Crystal record: In2BP2As (I-4m2)

This crystal was modelled from In2GaP2As (I-4m2; itself made from InP by substitution) by replacing Ga by B.

VASP relaxed the cell in PBEsol, with PBE PAW potentials (B, P, As, In_d), a 520 eV cutoff, Gaussian smearing of 0.1 eV. A copy was also relaxed with the machine-learned potential PET-OMat-S.

Computing times, on virtual CPUs of a shared server
Method | k-points | One run
PBEsol (VASP) | 10×10×10 | 2.3 min on 1 CPU
PET-OMat-S | n/a | under 1 s on 1 CPU
One run is the wall time to compute the 6-atom cell from scratch, at fixed geometry with those k-points, plus any analysis of its bands, orbitals and charges, which differs between methods.

The density of states is a broadened average over interpolated bands, and can be 20% or more from the value at the Fermi level itself. The orbitals' densities at the program's own Fermi level add up to more than the PBEsol density of states. Two such values in three are over 10% too low, and some by half. The formation energy's elemental references include orthorhombic P.

The crystal is tetragonal (I-4m2). Its primitive cell in POSCAR format:
In2BP2As
1.0
0 -3.7909 0
-3.7909 0 0
1.8955 -1.8955 -8.697
P B As In
2 1 1 2
Direct
0.5576 0.9424 0.8848
0.9424 0.5576 0.1152
0.5 0.5 0
0.25 0.25 0.5
0.8482 0.1518 0.3037
0.1518 0.8482 0.6963

At 0 K, PBEsol in the program Quantum ESPRESSO finds no imaginary vibration at the zone centre, though PET-OMat-S finds almost no stiffness against one strain. In PBEsol it is unstable against its elements.

Property | Method and value
Formation energy (eV/atom) | PBEsol gives 0.098, PET-OMat-S gives 0.086
Volume per atom (Å³) | PBEsol gives 20.83, PET-OMat-S gives 21.54
Density of states at E_F (states/eV per atom) | PBEsol gives 0.07
Highest phonon at Γ (cm⁻¹) | PET-OMat-S gives 569

It has no band gap in PBEsol.